Relaxed structures: SnS2

Sheets with different numbers of (0001) layers were taken from layered SnS2, stacked as in the bulk. Each sheet stands free in vacuum, and its atoms and in-plane lattice relaxed.

A sheet of SnS2 (P63mc), 4 layers, relaxed in PBE+D3(BJ):
12
Lattice="3.6668 0 0 -1.8334 3.1756 0 0 0 33.4339" pbc="T T F"
S 0 0 6.466
Sn 1.833 1.059 7.949
S 0 2.117 9.43
S 0 0 12.316
Sn 0 2.117 13.797
S 1.833 1.059 15.276
S 0 0 18.159
Sn 1.833 1.059 19.64
S 0 2.117 21.119
S 0 0 24.005
Sn 0 2.117 25.486
S 1.833 1.059 26.968
